Computed properties of Zr2RuN (P63/mmc)

This crystal was modelled from Zr2RuC (P63/mmc; itself made from Nb2AlC by substitution) by replacing C by N.

Structure relaxed by PBEsol in a DFT program. Relaxed separately: the machine-learned potential PET-MAD-S 1.6 and r2SCAN.

Computing times, on virtual CPUs of a shared Intel Xeon (Granite Rapids) server
Method | k-points | One run
PBEsol | 13×13×3 | 33 s on 1 CPU
r2SCAN | 13×13×3 | 23 s on 1 CPU
PET-MAD-S 1.6 | n/a | under 1 s on 1 CPU
One run is the wall time to compute the 8-atom cell from scratch, at fixed geometry with those k-points, plus any analysis of its bands, orbitals and charges, which differs between methods.

The resistivity is only the part that phonons cause in a perfect, ordered crystal, by the Boltzmann equation with harmonic phonons and no thermal expansion. In tests, half of 39 compounds measured 1.2 to 2 times PBEsol's, in part from their defects. A third measured more, carbides often several times as much, and a few somewhat less. The mean over directions is the inverse of the mean conductivity, and is near a polycrystal's value.

The crystal is hexagonal (P63/mmc). Its primitive cell in extended XYZ format, in Å:
8
Lattice="3.1694 0 0 -1.5847 2.7448 0 0 0 13.5799" pbc="T T T"
N 0 0 0
N 0 0 6.79
Zr 0 1.83 1.337
Zr 1.585 0.915 8.127
Zr 1.585 0.915 12.243
Zr 0 1.83 5.453
Ru 0 1.83 10.185
Ru 1.585 0.915 3.395

At 0 K, PBEsol finds no imaginary vibration in a supercell of 144 atoms.

Property | Method and value
Formation energy (eV/atom) | PBEsol gives −1.020, PET-MAD-S 1.6 gives −1.078, r2SCAN gives −1.058
Volume per atom (Å³) | PBEsol gives 14.77, PET-MAD-S 1.6 gives 15.25, r2SCAN gives 15.16
Resistivity from phonons at 300 K (mean over directions), in μΩ cm | PBEsol gives 42.0
Bulk modulus (GPa) | PBEsol gives 205, PET-MAD-S 1.6 gives 192, r2SCAN gives 198

It has no band gap in PBEsol, and the states at the Fermi level are mainly Zr d and Ru d.